Relaxed structures: W2MoSi6

Films of W2MoSi6 with (001) faces were cut to different thicknesses. Each has the bulk's composition, and bare surfaces. Indices refer to the conventional cell of the ordered crystal (C222). On the hexagonal axes of the simpler crystal in which Mo and W aren't told apart, (001) is of the type {0001}. The in-plane lattice was held at the bulk's, and all atoms relaxed.

W2MoSi6 (C222), relaxed in r2SCAN+D3(BJ):
{"group": "C222", "cell": {"a": 4.556, "b": 7.899, "c": 6.57}, "sites": [["Mo", "2b", 0, 0.5, 0], ["Si", "4g", 0, 0.163, 0], ["Si", "8l", 0.2462, 0.0817, 0.6673], ["W", "4k", 0.25, 0.25, 0.3333]]}

The (001) surface of W2MoSi6 (C222), 6.6 Å film, relaxed in PBEsol:
9
Lattice="4.5771 0 0 -2.2849 3.9618 0 0 0 17.3929" pbc="T T F"
Si 3.414 0.697 6.436
Si -1.122 3.264 6.436
W 1.146 1.981 6.671
Si 1.076 0.621 8.696
Mo -1.142 1.981 8.696
Si 1.216 3.341 8.696
W 2.289 0 10.721
Si -0.021 1.356 10.957
Si 2.314 2.606 10.957

The (001) surface of W2MoSi6 (C222), 6.6 Å film, relaxed in r2SCAN+D3(BJ):
9
Lattice="4.5591 -0.0004 0 -2.2762 3.9467 0 0 0 17.3929" pbc="T T F"
Si 3.405 0.698 6.435
Si -1.122 3.249 6.435
W 1.141 1.973 6.666
Si 1.071 0.618 8.696
Mo -1.138 1.973 8.696
Si 1.212 3.329 8.696
W 2.28 0 10.727
Si -0.026 1.349 10.957
Si 2.309 2.597 10.957

The (001) surface of W2MoSi6 (C222), 13.2 Å film, relaxed in PBEsol:
18
Lattice="4.5771 0 0 -2.2849 3.9618 0 0 0 23.9829" pbc="T T F"
Si 3.422 0.714 6.451
Si -1.13 3.248 6.451
W 1.146 1.981 6.689
Si 1.11 0.613 8.697
Si 1.182 3.349 8.697
Mo -1.142 1.981 8.76
W 2.289 0 10.91
Si 0.008 1.294 10.89
Si 2.284 2.668 10.89
Si 3.453 0.641 13.093
W 1.146 1.981 13.073
Si -1.161 3.321 13.093
Mo -1.142 1.981 15.223
Si 1.087 0.654 15.286
Si 1.205 3.308 15.286
W 2.289 0 17.294
Si -0.04 1.357 17.532
Si 2.332 2.605 17.532

The (001) surface of W2MoSi6 (C222), 13.2 Å film, relaxed in r2SCAN+D3(BJ):
18
Lattice="4.5591 -0.0004 0 -2.2762 3.9467 0 0 0 23.9829" pbc="T T F"
Si 3.408 0.715 6.456
Si -1.126 3.232 6.456
W 1.141 1.973 6.691
Si 1.106 0.61 8.703
Si 1.177 3.336 8.703
Mo -1.138 1.973 8.76
W 2.28 0 10.911
Si 0.008 1.288 10.892
Si 2.275 2.659 10.892
Si 3.44 0.637 13.091
W 1.141 1.973 13.072
Si -1.158 3.309 13.091
Mo -1.138 1.973 15.223
Si 1.082 0.651 15.28
Si 1.201 3.295 15.28
W 2.28 0 17.292
Si -0.043 1.354 17.527
Si 2.326 2.592 17.527

The (001) surface of W2MoSi6 (C222), 19.8 Å film, relaxed in PBEsol:
27
Lattice="4.5771 0 0 -2.2849 3.9618 0 0 0 30.5729" pbc="T T F"
Si 3.422 0.719 6.448
Si -1.129 3.242 6.448
W 1.146 1.981 6.7
Si 1.113 0.606 8.697
Si 1.179 3.356 8.697
Mo -1.142 1.981 8.763
W 2.289 0 10.922
Si 0.013 1.298 10.894
Si 2.279 2.664 10.894
Si 3.454 0.651 13.097
W 1.146 1.981 13.108
Si -1.161 3.311 13.097
Si 1.116 0.644 15.286
Mo -1.142 1.981 15.286
Si 1.176 3.318 15.286
W 2.289 0 17.465
Si -0.001 1.299 17.476
Si 2.293 2.663 17.476
Si 3.447 0.639 19.679
W 1.146 1.981 19.651
Si -1.155 3.323 19.679
Mo -1.142 1.981 21.81
Si 1.082 0.66 21.876
Si 1.21 3.302 21.876
W 2.289 0 23.873
Si -0.044 1.36 24.125
Si 2.336 2.601 24.125

The (001) surface of W2MoSi6 (C222), 19.8 Å film, relaxed in r2SCAN+D3(BJ):
27
Lattice="4.5591 -0.0004 0 -2.2762 3.9467 0 0 0 30.5729" pbc="T T F"
Si 3.403 0.716 6.469
Si -1.12 3.231 6.469
W 1.141 1.973 6.713
Si 1.109 0.599 8.717
Si 1.174 3.347 8.717
Mo -1.138 1.973 8.761
W 2.28 0 10.931
Si 0.01 1.293 10.905
Si 2.273 2.653 10.905
Si 3.443 0.647 13.103
W 1.141 1.973 13.111
Si -1.16 3.299 13.103
Si 1.111 0.641 15.286
Mo -1.138 1.973 15.286
Si 1.172 3.306 15.286
W 2.28 0 17.462
Si -0.002 1.29 17.469
Si 2.285 2.656 17.469
W 1.141 1.973 19.642
Si 3.435 0.639 19.668
Si -1.152 3.308 19.668
Mo -1.138 1.973 21.812
Si 1.074 0.66 21.856
Si 1.209 3.287 21.856
W 2.28 0 23.86
Si -0.041 1.359 24.104
Si 2.324 2.587 24.104
